Computed properties of Fe4Co6Pd5Pt (P-1)

Fe4Co6Pd5Pt was derived from Fe2Co3Ni3 (C2/m; itself made from Ni3Fe by substitution) by replacing 83.3% of the Ni by Pd in an ordered pattern, then replacing Ni by Pt.

We optimised the atoms and lattice with plane-wave PBEsol in our DFT code, keeping the symmetry. We then ran the hybrid HSE06 (our DFT code) on the result. For comparison we relaxed it with the machine-learned potential SevenNet-l3i5.

Computing times, on virtual CPUs of a shared AMD EPYC server
Method | k-points | One run
PBEsol (our DFT code) | 7×7×4 | 2.2 min on 4 CPUs
r2SCAN (VASP) | 7×7×4 | not given
r2SCAN-L (VASP) | 7×7×4 | not given
HSE06 (our DFT code) | 7×7×4 | 7.5 min on 16 CPUs
SevenNet-l3i5 | n/a | under 1 s on 1 CPU
One run is the wall time to compute the 16-atom cell from scratch, at fixed geometry with those k-points, plus any analysis of its bands, orbitals and charges, which differs between methods.

HSE06 tends to make a metal's bands too wide and its moments too large, so a GGA is often nearer to measurement. Bulk Fe4Co6Pd5Pt was computed with parallel spins. At its relaxed geometry under PBEsol, one antiparallel start ends about 235 meV per magnetic atom higher, and no other order was tried.

The crystal is triclinic (P-1). Its primitive cell in fractional coordinates:
a, b, c = 5.356, 5.137, 8.624 Å; α, β, γ = 90.53°, 98.93°, 58.6°
Fe 0.4891 0.2597 0.4743
Fe 0.9884 0.2595 0.4743
Fe 0.0109 0.7403 0.5257
Fe 0.5116 0.7405 0.5257
Co 0.3493 0.6827 0.7621
Co 0.85 0.6819 0.7632
Co 0.25 0.5 0
Co 0.75 0.5 0
Co 0.1507 0.3173 0.2379
Co 0.65 0.3181 0.2368
Pd 0.3359 0.1936 0.7301
Pd 0.8356 0.1937 0.7303
Pd 0.25 0 0
Pd 0.1641 0.8064 0.2699
Pd 0.6644 0.8063 0.2697
Pt 0.75 0 0

Formation energy (eV/atom): PBEsol gives 0.073, SevenNet-l3i5 gives 0.092
Spin moment per atom (μB): PBEsol gives 1.47, HSE06 gives 1.65
Volume per atom (Å³): PBEsol gives 12.46, SevenNet-l3i5 gives 13.14
Bulk modulus (GPa): SevenNet-l3i5 gives 152

It has no band gap in PBEsol, and the states at the Fermi level are mainly Co d and Fe d. It has none in HSE06 either.

At 0 K, SevenNet-l3i5 finds it unstable, with imaginary vibration at the zone centre (down to 36i cm⁻¹). In PBEsol it is unstable against its elements.